Relaxed structures: CuCo2BiO4

In CuCo2BiO4, one Cu atom in 4 was replaced by Mn or Pd. All runs used one cell of 32 atoms, in which the atoms and the lattice relaxed.

CuCo2BiO4 (P-1), relaxed in PBEsol:
{"group": "P-1", "cell": {"a": 2.93, "b": 4.835, "c": 6.552, "alpha": 82.61, "beta": 77.09, "gamma": 89.99}, "sites": [["Bi", "1a", 0, 0, 0], ["Co", "2i", 0.2479, 0.7454, 0.5041], ["Cu", "1e", 0.5, 0.5, 0], ["O", "2i", 0.1794, 0.0653, 0.6415], ["O", "2i", 0.3277, 0.4426, 0.3445]]}

Mn substituting for Cu in CuCo2BiO4 (P-1), 1 in 4, spin-polarized, relaxed in PBEsol:
{"group": "P-1", "cell": {"a": 7.583, "b": 7.621, "c": 7.623, "alpha": 101.03, "beta": 100.67, "gamma": 118.92}, "sites": [["Bi", "2i", 0.0002, 0.6285, 0.879], ["Bi", "2i", 0.0025, 0.1222, 0.3727], ["Co", "2i", 0.4912, 0.5594, 0.6877], ["Co", "2i", 0.4923, 0.811, 0.4371], ["Co", "2i", 0.4966, 0.3127, 0.9382], ["Co", "2i", 0.4998, 0.9354, 0.8102], ["Cu", "1a", 0, 0, 0], ["Cu", "2i", 0.0007, 0.7516, 0.2484], ["Mn", "1g", 0, 0.5, 0.5], ["O", "2i", 0.32, 0.673, 0.5929], ["O", "2i", 0.3416, 0.4351, 0.8511], ["O", "2i", 0.3464, 0.9398, 0.3507], ["O", "2i", 0.3498, 0.1892, 0.1028], ["O", "2i", 0.3585, 0.0681, 0.7244], ["O", "2i", 0.359, 0.8191, 0.9803], ["O", "2i", 0.3599, 0.5644, 0.2275], ["O", "2i", 0.3624, 0.3162, 0.4752]]}

Pd substituting for Cu in CuCo2BiO4 (P-1), 1 in 4, relaxed in PBEsol:
{"group": "P-1", "cell": {"a": 7.606, "b": 7.615, "c": 7.632, "alpha": 100.7, "beta": 118.85, "gamma": 100.94}, "sites": [["Bi", "2i", 0.1208, 0.3712, 0.0002], ["Bi", "2i", 0.3715, 0.1211, 0.9998], ["Co", "2i", 0.0624, 0.1883, 0.4964], ["Co", "2i", 0.1875, 0.5623, 0.504], ["Co", "2i", 0.3122, 0.9384, 0.4961], ["Co", "2i", 0.4382, 0.3115, 0.504], ["Cu", "1a", 0, 0, 0], ["Cu", "2i", 0.2532, 0.7472, 0.0001], ["O", "2i", 0.064, 0.6493, 0.656], ["O", "2i", 0.0661, 0.7263, 0.3589], ["O", "2i", 0.1837, 0.0234, 0.6413], ["O", "2i", 0.1866, 0.1002, 0.3444], ["O", "2i", 0.3122, 0.399, 0.6529], ["O", "2i", 0.3166, 0.4768, 0.358], ["O", "2i", 0.4338, 0.7728, 0.6413], ["O", "2i", 0.4367, 0.8504, 0.3444], ["Pd", "1e", 0.5, 0.5, 0]]}
